Relaxed structures: TlHgGaF6

The amount of In in TlHgGaF6 was varied, by putting it in place of one Tl atom in cells of 72 and 36 atoms. In each cell the atoms and the lattice relaxed.

TlHgGaF6 (P312), relaxed in PBEsol:
{"group": "P312", "cell": {"a": 5.718, "c": 5.658}, "sites": [["F", "6l", 0.2824, 0.0156, 0.6925], ["Ga", "1b", 0, 0, 0.5], ["Hg", "1f", "2/3", "1/3", 0.5], ["Tl", "1c", "1/3", "2/3", 0]]}

TlHgGaF6 (P312), relaxed in r2SCAN:
{"group": "P312", "cell": {"a": 5.726, "c": 5.65}, "sites": [["F", "6l", 0.2809, 0.0158, 0.6914], ["Ga", "1b", 0, 0, 0.5], ["Hg", "1f", "2/3", "1/3", 0.5], ["Tl", "1c", "1/3", "2/3", 0]]}

TlHgGaF6 (P312), relaxed in r2SCAN+rVV10+SOC:
{"group": "P312", "cell": {"a": 5.721, "c": 5.454}, "sites": [["F", "6l", 0.2814, 0.0174, 0.6979], ["Ga", "1b", 0, 0, 0.5], ["Hg", "1f", "2/3", "1/3", 0.5], ["Tl", "1c", "1/3", "2/3", 0]]}

TlHgGaF6 (P312), relaxed in HISS:
{"group": "P312", "cell": {"a": 5.723, "c": 5.819}, "sites": [["F", "6l", 0.2818, 0.018, 0.684], ["Ga", "1b", 0, 0, 0.5], ["Hg", "1f", "2/3", "1/3", 0.5], ["Tl", "1c", "1/3", "2/3", 0]]}

In substituting for Tl in TlHgGaF6 (P312), 12.5% In, relaxed in HSE06:
{"group": "P312", "cell": {"a": 11.497, "c": 11.666}, "sites": [["F", "6l", 0.2001, 0.0269, 0.8435], ["F", "6l", 0.201, 0.5263, 0.8423], ["F", "6l", 0.2017, 0.0252, 0.3423], ["F", "6l", 0.202, 0.5252, 0.3428], ["F", "6l", 0.324, 0.0245, 0.1568], ["F", "6l", 0.3247, 0.0267, 0.6587], ["F", "6l", 0.4737, 0.1766, 0.8437], ["F", "6l", 0.4744, 0.175, 0.3416], ["Ga", "2h", "1/3", "2/3", 0.2505], ["Ga", "6l", 0.3331, 0.1655, 0.2492], ["Hg", "2i", "2/3", "1/3", 0.2494], ["Hg", "6l", 0.1656, 0.3331, 0.7511], ["In", "1a", 0, 0, 0], ["Tl", "1b", 0, 0, 0.5], ["Tl", "3j", 0.5002, 0.0004, 0], ["Tl", "3k", 0.0008, 0.5004, 0.5]]}

In substituting for Tl in TlHgGaF6 (P312), 12.5% In, relaxed in PBEsol:
{"group": "P312", "cell": {"a": 11.437, "c": 11.26}, "sites": [["F", "6l", 0.1975, 0.0265, 0.8482], ["F", "6l", 0.1998, 0.5259, 0.8466], ["F", "6l", 0.2002, 0.5248, 0.3467], ["F", "6l", 0.2003, 0.025, 0.346], ["F", "6l", 0.3252, 0.0243, 0.1521], ["F", "6l", 0.3257, 0.026, 0.6556], ["F", "6l", 0.4738, 0.1751, 0.8485], ["F", "6l", 0.4747, 0.1741, 0.3449], ["Ga", "2h", "1/3", "2/3", 0.2506], ["Ga", "6l", 0.3329, 0.1656, 0.2485], ["Hg", "2i", "2/3", "1/3", 0.2484], ["Hg", "6l", 0.1657, 0.3329, 0.7519], ["In", "1a", 0, 0, 0], ["Tl", "1b", 0, 0, 0.5], ["Tl", "3j", 0.0002, 0.5001, 0], ["Tl", "3k", 0.0004, 0.5002, 0.5]]}

In substituting for Tl in TlHgGaF6 (P312), 12.5% In, relaxed in r2SCAN:
{"group": "P312", "cell": {"a": 11.453, "c": 11.247}, "sites": [["F", "6l", 0.0246, 0.325, 0.847], ["F", "6l", 0.0255, 0.2014, 0.6542], ["F", "6l", 0.0272, 0.3259, 0.344], ["F", "6l", 0.0276, 0.1985, 0.1528], ["F", "6l", 0.174, 0.4742, 0.6556], ["F", "6l", 0.1756, 0.4728, 0.152], ["F", "6l", 0.5254, 0.2015, 0.6536], ["F", "6l", 0.5269, 0.2003, 0.1542], ["Ga", "2i", "2/3", "1/3", 0.2507], ["Ga", "6l", 0.1652, 0.333, 0.7512], ["Hg", "2h", "1/3", "2/3", 0.2483], ["Hg", "6l", 0.3329, 0.1653, 0.2482], ["In", "1a", 0, 0, 0], ["Tl", "1b", 0, 0, 0.5], ["Tl", "3j", 0.0002, 0.5001, 0], ["Tl", "3k", 0.5004, 0.0007, 0.5]]}

In substituting for Tl in TlHgGaF6 (P312), 12.5% In, relaxed in HISS:
{"group": "P312", "cell": {"a": 11.445, "c": 11.61}, "sites": [["F", "6l", 0.2003, 0.0268, 0.8429], ["F", "6l", 0.201, 0.5262, 0.842], ["F", "6l", 0.2017, 0.0252, 0.342], ["F", "6l", 0.202, 0.5252, 0.3424], ["F", "6l", 0.3241, 0.0246, 0.1573], ["F", "6l", 0.3246, 0.0266, 0.6589], ["F", "6l", 0.4738, 0.1765, 0.8432], ["F", "6l", 0.4744, 0.175, 0.3414], ["Ga", "2h", "1/3", "2/3", 0.2504], ["Ga", "6l", 0.3332, 0.1656, 0.2493], ["Hg", "2i", "2/3", "1/3", 0.2495], ["Hg", "6l", 0.1657, 0.3331, 0.751], ["In", "1a", 0, 0, 0], ["Tl", "1b", 0, 0, 0.5], ["Tl", "3j", 0.5002, 0.0004, 0], ["Tl", "3k", 0.0008, 0.5004, 0.5]]}

In substituting for Tl in TlHgGaF6 (P312), 25% In, relaxed in HSE06:
{"group": "C2", "cell": {"a": 12.976, "b": 9.954, "c": 11.494, "beta": 116.3}, "sites": [["F", "4c", 0.1559, 0.8255, 0.1918], ["F", "4c", 0.1562, 0.7026, 0.4042], ["F", "4c", 0.1566, 0.9752, 0.3902], ["F", "4c", 0.1567, 0.7012, 0.9043], ["F", "4c", 0.157, 0.4731, 0.1392], ["F", "4c", 0.1572, 0.1996, 0.1513], ["F", "4c", 0.1573, 0.974, 0.8918], ["F", "4c", 0.1574, 0.3241, 0.9409], ["F", "4c", 0.1577, 0.8241, 0.6936], ["F", "4c", 0.1578, 0.3251, 0.4423], ["F", "4c", 0.158, 0.4742, 0.6402], ["F", "4c", 0.1588, 0.2012, 0.6535], ["Ga", "4c", 0.2488, 0.8339, 0.3748], ["Ga", "4c", 0.25, 0.3328, 0.1236], ["Hg", "4c", 0.249, 0.1672, 0.3737], ["Hg", "4c", 0.2495, 0.6661, 0.1256], ["In", "2a", 0, 0.9996, 0], ["Tl", "2b", 0, 0.9995, 0.5], ["Tl", "4c", 0.0003, 0.5005, 0.7496]]}

In substituting for Tl in TlHgGaF6 (P312), 25% In, relaxed in PBEsol:
{"group": "C2", "cell": {"a": 12.58, "b": 9.906, "c": 11.437, "beta": 117.06}, "sites": [["F", "4c", 0.151, 0.8278, 0.1873], ["F", "4c", 0.1515, 0.9762, 0.3883], ["F", "4c", 0.1516, 0.7017, 0.4011], ["F", "4c", 0.1517, 0.6996, 0.9016], ["F", "4c", 0.1526, 0.4724, 0.1379], ["F", "4c", 0.1529, 0.3239, 0.9375], ["F", "4c", 0.1532, 0.1966, 0.1483], ["F", "4c", 0.1533, 0.9739, 0.8925], ["F", "4c", 0.1536, 0.8254, 0.6909], ["F", "4c", 0.1542, 0.3268, 0.4401], ["F", "4c", 0.1542, 0.4754, 0.6396], ["F", "4c", 0.1551, 0.2005, 0.6517], ["Ga", "4c", 0.248, 0.8346, 0.3737], ["Ga", "4c", 0.2499, 0.8321, 0.8769], ["Hg", "4c", 0.2487, 0.1679, 0.3738], ["Hg", "4c", 0.2489, 0.6653, 0.1253], ["In", "2a", 0, 0.9997, 0], ["Tl", "2b", 0, 0.0001, 0.5], ["Tl", "4c", 0.0003, 0.5, 0.7494]]}

In substituting for Tl in TlHgGaF6 (P312), 25% In, relaxed in r2SCAN:
{"group": "C2", "cell": {"a": 12.574, "b": 9.922, "c": 11.454, "beta": 117.11}, "sites": [["F", "4c", 0.1517, 0.8273, 0.189], ["F", "4c", 0.1519, 0.7031, 0.4015], ["F", "4c", 0.1521, 0.7008, 0.9021], ["F", "4c", 0.1523, 0.9757, 0.3883], ["F", "4c", 0.1529, 0.4712, 0.1372], ["F", "4c", 0.1535, 0.3237, 0.9382], ["F", "4c", 0.1541, 0.8253, 0.6924], ["F", "4c", 0.1542, 0.9734, 0.8924], ["F", "4c", 0.1542, 0.1972, 0.1481], ["F", "4c", 0.1546, 0.4744, 0.6393], ["F", "4c", 0.1548, 0.3269, 0.4408], ["F", "4c", 0.1558, 0.2011, 0.6511], ["Ga", "4c", 0.2481, 0.8347, 0.3742], ["Ga", "4c", 0.25, 0.832, 0.8773], ["Hg", "4c", 0.2488, 0.6652, 0.1258], ["Hg", "4c", 0.2489, 0.168, 0.3736], ["In", "2a", 0, 0.9995, 0], ["Tl", "2b", 0, 0.9997, 0.5], ["Tl", "4c", 0.0004, 0.5003, 0.7496]]}

In substituting for Tl in TlHgGaF6 (P312), 25% In, relaxed in r2SCAN+rVV10+SOC:
{"group": "C2", "cell": {"a": 12.178, "b": 9.926, "c": 11.458, "beta": 118.08}, "sites": [["F", "4c", 0.1458, 0.7032, 0.902], ["F", "4c", 0.1476, 0.7053, 0.4002], ["F", "4c", 0.1478, 0.4689, 0.1326], ["F", "4c", 0.1486, 0.8281, 0.1877], ["F", "4c", 0.1489, 0.9772, 0.3857], ["F", "4c", 0.1491, 0.3201, 0.9351], ["F", "4c", 0.1495, 0.4751, 0.6346], ["F", "4c", 0.1501, 0.8248, 0.6925], ["F", "4c", 0.1509, 0.3259, 0.4386], ["F", "4c", 0.152, 0.9743, 0.8926], ["F", "4c", 0.1521, 0.2023, 0.6492], ["F", "4c", 0.1527, 0.1948, 0.146], ["Ga", "4c", 0.2484, 0.8356, 0.3748], ["Ga", "4c", 0.2498, 0.831, 0.8791], ["Hg", "4c", 0.247, 0.664, 0.1266], ["Hg", "4c", 0.2497, 0.1691, 0.3733], ["In", "2a", 0, 0.9997, 0], ["Tl", "2b", 0, 0.9999, 0.5], ["Tl", "4c", 0.0008, 0.5004, 0.7498]]}

In substituting for Tl in TlHgGaF6 (P312), 25% In, relaxed in HISS:
{"group": "C2", "cell": {"a": 12.924, "b": 9.911, "c": 11.445, "beta": 116.29}, "sites": [["F", "4c", 0.1566, 0.8252, 0.1922], ["F", "4c", 0.1567, 0.7026, 0.4046], ["F", "4c", 0.1571, 0.7013, 0.9046], ["F", "4c", 0.1572, 0.9752, 0.3905], ["F", "4c", 0.1574, 0.4732, 0.1393], ["F", "4c", 0.1577, 0.1998, 0.1517], ["F", "4c", 0.1577, 0.9741, 0.8917], ["F", "4c", 0.1578, 0.324, 0.9411], ["F", "4c", 0.1581, 0.824, 0.6937], ["F", "4c", 0.1581, 0.3249, 0.4423], ["F", "4c", 0.1583, 0.4742, 0.6403], ["F", "4c", 0.159, 0.2012, 0.6536], ["Ga", "4c", 0.249, 0.8338, 0.375], ["Ga", "4c", 0.25, 0.3328, 0.1236], ["Hg", "4c", 0.2491, 0.1671, 0.3737], ["Hg", "4c", 0.2495, 0.6662, 0.1257], ["In", "2a", 0, 0.9996, 0], ["Tl", "2b", 0, 0.9994, 0.5], ["Tl", "4c", 0.0004, 0.5005, 0.7497]]}
